Relaxed structures: HfSiC2

In HfSiC2, every Hf atom was replaced by Ti, Zr or Ta. Each began in the structure of HfSiC2, and the atoms and the lattice relaxed within its symmetry.

TiSiC2 (P3m1), relaxed in PBEsol (GPAW):
{"group": "P3m1", "cell": {"a": 3.191, "c": 15.806}, "sites": [["C", "1a", 0, 0, 0.3726], ["C", "1a", 0, 0, 0.8834], ["C", "1b", "1/3", "2/3", 0.1959], ["C", "1b", "1/3", "2/3", 0.5496], ["C", "1c", "2/3", "1/3", 0.039], ["C", "1c", "2/3", "1/3", 0.7067], ["Si", "1a", 0, 0, 0.0014], ["Si", "1b", "1/3", "2/3", 0.6704], ["Si", "1c", "2/3", "1/3", 0.1608], ["Ti", "1a", 0, 0, 0.501], ["Ti", "1b", "1/3", "2/3", 0.3276], ["Ti", "1c", "2/3", "1/3", 0.8378]]}

ZrSiC2 (P3m1), relaxed in PBEsol (GPAW):
{"group": "P3m1", "cell": {"a": 3.309, "c": 16.653}, "sites": [["C", "1a", 0, 0, 0.3726], ["C", "1a", 0, 0, 0.8919], ["C", "1b", "1/3", "2/3", 0.1854], ["C", "1b", "1/3", "2/3", 0.5583], ["C", "1c", "2/3", "1/3", 0.0374], ["C", "1c", "2/3", "1/3", 0.7065], ["Si", "1a", 0, 0, 0.0032], ["Si", "1b", "1/3", "2/3", 0.6725], ["Si", "1c", "2/3", "1/3", 0.1531], ["Zr", "1a", 0, 0, 0.5041], ["Zr", "1b", "1/3", "2/3", 0.3206], ["Zr", "1c", "2/3", "1/3", 0.8407]]}

TiSiC2 (P3m1), held on the lattice of HfSiC2, relaxed in PBEsol (GPAW):
{"group": "P3m1", "cell": {"a": 3.308, "c": 16.536}, "sites": [["C", "1a", 0, 0, 0.3727], ["C", "1a", 0, 0, 0.8835], ["C", "1b", "1/3", "2/3", 0.1964], ["C", "1b", "1/3", "2/3", 0.549], ["C", "1c", "2/3", "1/3", 0.0389], ["C", "1c", "2/3", "1/3", 0.7069], ["Si", "1a", 0, 0, 0.0009], ["Si", "1b", "1/3", "2/3", 0.6696], ["Si", "1c", "2/3", "1/3", 0.1602], ["Ti", "1a", 0, 0, 0.5013], ["Ti", "1b", "1/3", "2/3", 0.3285], ["Ti", "1c", "2/3", "1/3", 0.8384]]}
